Computed properties of Rb2Au2SeTe (Amm2)

The starting structure is a calculated one from the Open Quantum Materials Database.

We optimised the atoms and lattice with plane-wave HSE06 in VASP, keeping the symmetry. We then ran the hybrid HSEsol (VASP) on the result. For comparison we relaxed it with r2SCAN (VASP) and the machine-learned potential PET-MAD-S 1.6.

Computing times, on virtual CPUs of a shared AMD EPYC server
Method | k-points | One run
HSE06 (VASP) | 2×3×3 | 9.7 min on 2 CPUs
r2SCAN (VASP) | 4×5×5 | 4 min on 1 CPU
HSEsol (VASP) | 2×3×3 | 7.9 min on 2 CPUs
PET-MAD-S 1.6 | n/a | under 1 s on 1 CPU
One run is the wall time to compute the 6-atom cell from scratch, at fixed geometry with those k-points, plus any analysis of its bands, orbitals and charges, which differs between methods. Semilocal runs correct the energies, forces and stresses of HSE06 (VASP) and HSEsol (VASP) for a coarse k-mesh, and a single run's time leaves them out.

Spin-orbit coupling is left out of the properties listed below, though the crystal holds Te. HSEsol is HSE06's screened hybrid on PBEsol in place of PBE. The HSE06 k-mesh is coarse, which can put its gap about 0.05 eV off.

{"space_group": "Amm2 (No. 38)", "abc_angstrom": [7.385, 7.149, 8.528], "angles": [90, 90, 90], "sites": [["Se", "2b", 0.5, 0, 0.1561], ["Rb", "2a", 0, 0, 0.0035], ["Rb", "2b", 0.5, 0, 0.7233], ["Te", "2a", 0, 0, 0.5554], ["Au", "4c", 0.2611, 0, 0.353]]}

Property | Method and value
Band gap (eV) | HSE06 gives 2.58, r2SCAN gives 2.07, HSEsol gives 2.49
Formation energy (eV/atom) | HSE06 gives −0.794, r2SCAN gives −0.817, PET-MAD-S 1.6 gives −0.823
Volume per atom (Å³) | HSE06 gives 37.52, r2SCAN gives 35.98, PET-MAD-S 1.6 gives 36.23
Harmonic-mean electron mass (m_e) | r2SCAN gives 0.503, HSEsol gives 0.495
Harmonic-mean hole mass (m_e) | r2SCAN gives 0.75, HSEsol gives 0.74
Highest TO phonon at Γ (cm⁻¹) | PET-MAD-S 1.6 gives 215

In HSE06 the gap is indirect.

At 0 K, PBEsol in the program GPAW finds a vibration that is very soft or unstable.